Relaxed structures: W2SiGe

Superlattices of W2SiGe and Ta2SiGe were built with (010) interfaces. Each has n planes of W and then n of Ta, and n was varied. Indices refer to the conventional cell of the ordered crystal (Pmm2). On the hexagonal axes of the simpler crystal in which Si and Ge aren't told apart, (010) is of the type {0001}. Each stands free: its atoms and lattice relaxed, so the two kinds of layer share one in-plane lattice. The two pure crystals are given unstrained, in the same structure.

W2SiGe (Pmm2), relaxed in r2SCAN (VASP):
{"group": "Pmm2", "cell": {"a": 3.167, "b": 3.511, "c": 5.499}, "sites": [["Ge", "1d", 0.5, 0.5, 0.8652], ["Si", "1b", 0, 0.5, 0.3663], ["W", "1a", 0, 0, 0.0404], ["W", "1c", 0.5, 0, 0.525]]}

W2SiGe (Pmm2), relaxed in PW91 (SIESTA):
{"group": "Pmm2", "cell": {"a": 3.202, "b": 3.559, "c": 5.556}, "sites": [["Ge", "1d", 0.5, 0.5, 0.8652], ["Si", "1b", 0, 0.5, 0.3665], ["W", "1a", 0, 0, 0.0417], ["W", "1c", 0.5, 0, 0.5236]]}

TaWSiGe (Pmm2), 1 + 1 superlattice, relaxed in r2SCAN (VASP):
{"group": "Pmm2", "cell": {"a": 3.067, "b": 7.457, "c": 5.555}, "sites": [["Ge", "2h", 0.5, 0.2591, 0.1386], ["Si", "2g", 0, 0.2608, 0.6376], ["Ta", "1a", 0, 0, 0.9585], ["Ta", "1c", 0.5, 0, 0.4686], ["W", "1b", 0, 0.5, 0.9571], ["W", "1d", 0.5, 0.5, 0.4696]]}

TaWSiGe (Pmm2), 1 + 1 superlattice, relaxed in PW91 (SIESTA):
{"group": "Pmm2", "cell": {"a": 3.094, "b": 7.562, "c": 5.572}, "sites": [["Ge", "2h", 0.5, 0.2573, 0.1381], ["Si", "2g", 0, 0.2593, 0.637], ["Ta", "1a", 0, 0, 0.9584], ["Ta", "1c", 0.5, 0, 0.4699], ["W", "1b", 0, 0.5, 0.9565], ["W", "1d", 0.5, 0.5, 0.471]]}

TaWSiGe (Pmm2), 2 + 2 superlattice, relaxed in PBE (GPAW):
{"group": "Pmm2", "cell": {"a": 3.142, "b": 15.184, "c": 5.414}, "sites": [["Ge", "1c", 0.5, 0, 0.1332], ["Ge", "1d", 0.5, 0.5, 0.1339], ["Ge", "2h", 0.5, 0.2405, 0.1344], ["Si", "1a", 0, 0, 0.634], ["Si", "1b", 0, 0.5, 0.633], ["Si", "2g", 0, 0.2392, 0.6331], ["Ta", "2g", 0, 0.3694, 0.9628], ["Ta", "2h", 0.5, 0.3692, 0.4729], ["W", "2g", 0, 0.1207, 0.9609], ["W", "2h", 0.5, 0.1202, 0.4749]]}

TaWSiGe (Pmm2), 2 + 2 superlattice, relaxed in PW91 (SIESTA):
{"group": "Pmm2", "cell": {"a": 3.163, "b": 15.139, "c": 5.447}, "sites": [["Ge", "1c", 0.5, 0, 0.1332], ["Ge", "1d", 0.5, 0.5, 0.134], ["Ge", "2h", 0.5, 0.2412, 0.1343], ["Si", "1a", 0, 0, 0.634], ["Si", "1b", 0, 0.5, 0.6326], ["Si", "2g", 0, 0.2397, 0.633], ["Ta", "2g", 0, 0.3697, 0.962], ["Ta", "2h", 0.5, 0.3693, 0.4738], ["W", "2g", 0, 0.121, 0.9602], ["W", "2h", 0.5, 0.1205, 0.4758]]}

Ta2SiGe (Pmm2), relaxed in PBE (GPAW):
{"group": "Pmm2", "cell": {"a": 2.963, "b": 4.069, "c": 5.511}, "sites": [["Ge", "1d", 0.5, 0.5, 0.861], ["Si", "1b", 0, 0.5, 0.3615], ["Ta", "1a", 0, 0, 0.0415], ["Ta", "1c", 0.5, 0, 0.533]]}

Ta2SiGe (Pmm2), relaxed in PW91 (SIESTA):
{"group": "Pmm2", "cell": {"a": 2.954, "b": 4.059, "c": 5.58}, "sites": [["Ge", "1d", 0.5, 0.5, 0.8598], ["Si", "1b", 0, 0.5, 0.3601], ["Ta", "1a", 0, 0, 0.0435], ["Ta", "1c", 0.5, 0, 0.5336]]}
